Relaxed structures: Ta2Se3

Biaxial strain was applied to Ta2Se3 in the (010) plane. Positive strain is tensile. The atoms and the rest of the lattice relaxed, so that the only stress is the imposed one.

Ta2Se3 (P21/m), relaxed in LDA (VASP):
{"group": "P2_1/m", "cell": {"a": 6.462, "b": 3.344, "c": 9.058, "beta": 103.6}, "sites": [["Se", "2e", 0.0213, 0.25, 0.3431], ["Se", "2e", 0.2773, 0.25, 0.9846], ["Se", "2e", 0.479, 0.25, 0.7081], ["Ta", "2e", 0.1129, 0.75, 0.1359], ["Ta", "2e", 0.316, 0.75, 0.5024]]}

Ta2Se3 (P21/m), relaxed in r2SCAN+SOC (our DFT code):
{"group": "P2_1/m", "cell": {"a": 6.622, "b": 3.425, "c": 9.273, "beta": 104.56}, "sites": [["Se", "2e", 0.0337, 0.25, 0.3417], ["Se", "2e", 0.2711, 0.25, 0.9874], ["Se", "2e", 0.4753, 0.25, 0.7045], ["Ta", "2e", 0.1142, 0.75, 0.1331], ["Ta", "2e", 0.3242, 0.75, 0.5005]]}

Ta2Se3 (P21/m), relaxed in r2SCAN-L (VASP):
{"group": "P2_1/m", "cell": {"a": 6.644, "b": 3.428, "c": 9.312, "beta": 104.64}, "sites": [["Se", "2e", 0.033, 0.25, 0.3414], ["Se", "2e", 0.2724, 0.25, 0.9876], ["Se", "2e", 0.4745, 0.25, 0.7054], ["Ta", "2e", 0.1136, 0.75, 0.1326], ["Ta", "2e", 0.3249, 0.75, 0.5]]}

Ta2Se3 (P21/m), -1% biaxial strain in the (010) plane, relaxed in r2SCAN (our DFT code):
{"group": "P2_1/m", "cell": {"a": 6.547, "b": 3.45, "c": 9.177, "beta": 104.45}, "sites": [["Se", "2e", 0.0309, 0.25, 0.3421], ["Se", "2e", 0.2735, 0.25, 0.9886], ["Se", "2e", 0.4735, 0.25, 0.7053], ["Ta", "2e", 0.1144, 0.75, 0.1339], ["Ta", "2e", 0.3231, 0.75, 0.5016]]}

Ta2Se3 (P21/m), -1% biaxial strain in the (010) plane, relaxed in PBEsol (our DFT code):
{"group": "P2_1/m", "cell": {"a": 6.444, "b": 3.381, "c": 9.026, "beta": 103.77}, "sites": [["Se", "2e", 0.0205, 0.25, 0.3428], ["Se", "2e", 0.2788, 0.25, 0.9862], ["Se", "2e", 0.4763, 0.25, 0.7083], ["Ta", "2e", 0.113, 0.75, 0.136], ["Ta", "2e", 0.316, 0.75, 0.502]]}

Ta2Se3 (P21/m), -1% biaxial strain in the (010) plane, relaxed in r2SCAN+SOC (our DFT code):
{"group": "P2_1/m", "cell": {"a": 6.554, "b": 3.447, "c": 9.179, "beta": 104.54}, "sites": [["Se", "2e", 0.0309, 0.25, 0.3421], ["Se", "2e", 0.2735, 0.25, 0.9886], ["Se", "2e", 0.4735, 0.25, 0.7051], ["Ta", "2e", 0.1144, 0.75, 0.1339], ["Ta", "2e", 0.3227, 0.75, 0.5011]]}

Ta2Se3 (P21/m), -2% biaxial strain in the (010) plane, relaxed in r2SCAN (our DFT code):
{"group": "P2_1/m", "cell": {"a": 6.481, "b": 3.477, "c": 9.084, "beta": 104.45}, "sites": [["Se", "2e", 0.029, 0.25, 0.3423], ["Se", "2e", 0.2757, 0.25, 0.9898], ["Se", "2e", 0.4713, 0.25, 0.7057], ["Ta", "2e", 0.1148, 0.75, 0.1346], ["Ta", "2e", 0.3219, 0.75, 0.5022]]}

Ta2Se3 (P21/m), -2% biaxial strain in the (010) plane, relaxed in PBEsol (our DFT code):
{"group": "P2_1/m", "cell": {"a": 6.379, "b": 3.406, "c": 8.935, "beta": 103.77}, "sites": [["Se", "2e", 0.0192, 0.25, 0.3426], ["Se", "2e", 0.2814, 0.25, 0.9876], ["Se", "2e", 0.4735, 0.25, 0.7091], ["Ta", "2e", 0.1132, 0.75, 0.1364], ["Ta", "2e", 0.3155, 0.75, 0.5021]]}

Ta2Se3 (P21/m), -2% biaxial strain in the (010) plane, relaxed in r2SCAN+SOC (our DFT code):
{"group": "P2_1/m", "cell": {"a": 6.487, "b": 3.473, "c": 9.087, "beta": 104.54}, "sites": [["Se", "2e", 0.0288, 0.25, 0.3422], ["Se", "2e", 0.2758, 0.25, 0.9899], ["Se", "2e", 0.4714, 0.25, 0.7056], ["Ta", "2e", 0.1147, 0.75, 0.1346], ["Ta", "2e", 0.3215, 0.75, 0.5017]]}

Ta2Se3 (P21/m), -3% biaxial strain in the (010) plane, relaxed in r2SCAN (our DFT code):
{"group": "P2_1/m", "cell": {"a": 6.415, "b": 3.503, "c": 8.992, "beta": 104.45}, "sites": [["Se", "2e", 0.0271, 0.25, 0.3422], ["Se", "2e", 0.2782, 0.25, 0.9912], ["Se", "2e", 0.4691, 0.25, 0.706], ["Ta", "2e", 0.1151, 0.75, 0.1351], ["Ta", "2e", 0.3205, 0.75, 0.5025]]}

Ta2Se3 (P21/m), -3% biaxial strain in the (010) plane, relaxed in PBEsol (our DFT code):
{"group": "P2_1/m", "cell": {"a": 6.314, "b": 3.438, "c": 8.843, "beta": 103.77}, "sites": [["Se", "2e", 0.0188, 0.25, 0.3424], ["Se", "2e", 0.2838, 0.25, 0.9893], ["Se", "2e", 0.4702, 0.25, 0.7097], ["Ta", "2e", 0.1136, 0.75, 0.1368], ["Ta", "2e", 0.3153, 0.75, 0.5024]]}

Ta2Se3 (P21/m), -3% biaxial strain in the (010) plane, relaxed in LDA (VASP):
{"group": "P2_1/m", "cell": {"a": 6.267, "b": 3.425, "c": 8.787, "beta": 103.59}, "sites": [["Se", "2e", 0.0185, 0.25, 0.3423], ["Se", "2e", 0.2848, 0.25, 0.9892], ["Se", "2e", 0.4699, 0.25, 0.7101], ["Ta", "2e", 0.1136, 0.75, 0.1369], ["Ta", "2e", 0.3148, 0.75, 0.5029]]}

Ta2Se3 (P21/m), -3% biaxial strain in the (010) plane, relaxed in r2SCAN+SOC (our DFT code):
{"group": "P2_1/m", "cell": {"a": 6.421, "b": 3.499, "c": 8.994, "beta": 104.54}, "sites": [["Se", "2e", 0.027, 0.25, 0.3422], ["Se", "2e", 0.2782, 0.25, 0.9913], ["Se", "2e", 0.4692, 0.25, 0.7059], ["Ta", "2e", 0.115, 0.75, 0.1351], ["Ta", "2e", 0.3202, 0.75, 0.5021]]}

Ta2Se3 (P21/m), -3% biaxial strain in the (010) plane, relaxed in r2SCAN-L (VASP):
{"group": "P2_1/m", "cell": {"a": 6.439, "b": 3.51, "c": 9.029, "beta": 104.57}, "sites": [["Se", "2e", 0.0265, 0.25, 0.342], ["Se", "2e", 0.2793, 0.25, 0.9918], ["Se", "2e", 0.468, 0.25, 0.7064], ["Ta", "2e", 0.1146, 0.75, 0.1349], ["Ta", "2e", 0.3207, 0.75, 0.5018]]}

Ta2Se3 (P21/m), -3% biaxial strain in the (010) plane, relaxed in HSE06 (our DFT code):
{"group": "P2_1/m", "cell": {"a": 6.379, "b": 3.477, "c": 8.929, "beta": 104.24}, "sites": [["Se", "2e", 0.0248, 0.25, 0.343], ["Se", "2e", 0.2802, 0.25, 0.9907], ["Se", "2e", 0.4693, 0.25, 0.7077], ["Ta", "2e", 0.1141, 0.75, 0.1354], ["Ta", "2e", 0.32, 0.75, 0.5031]]}

Ta2Se3 (P21/m), -3% biaxial strain in the (010) plane, other dimensions held, relaxed in r2SCAN (our DFT code):
{"group": "P2_1/m", "cell": {"a": 6.415, "b": 3.425, "c": 8.992, "beta": 104.45}, "sites": [["Se", "2e", 0.0235, 0.25, 0.3418], ["Se", "2e", 0.2797, 0.25, 0.9891], ["Se", "2e", 0.4715, 0.25, 0.7075], ["Ta", "2e", 0.1138, 0.75, 0.1346], ["Ta", "2e", 0.3191, 0.75, 0.5018]]}

Ta2Se3 (P21/m), -3% biaxial strain in the (010) plane, other dimensions held, relaxed in PBEsol (our DFT code):
{"group": "P2_1/m", "cell": {"a": 6.314, "b": 3.36, "c": 8.843, "beta": 103.77}, "sites": [["Se", "2e", 0.0152, 0.25, 0.3417], ["Se", "2e", 0.2848, 0.25, 0.9866], ["Se", "2e", 0.473, 0.25, 0.7109], ["Ta", "2e", 0.1129, 0.75, 0.1364], ["Ta", "2e", 0.3136, 0.75, 0.5017]]}

Ta2Se3 (P21/m), -3% biaxial strain in the (010) plane, other dimensions held, relaxed in r2SCAN+SOC (our DFT code):
{"group": "P2_1/m", "cell": {"a": 6.421, "b": 3.425, "c": 8.994, "beta": 104.54}, "sites": [["Se", "2e", 0.0235, 0.25, 0.3418], ["Se", "2e", 0.2796, 0.25, 0.9891], ["Se", "2e", 0.4715, 0.25, 0.7074], ["Ta", "2e", 0.1139, 0.75, 0.1346], ["Ta", "2e", 0.3188, 0.75, 0.5014]]}
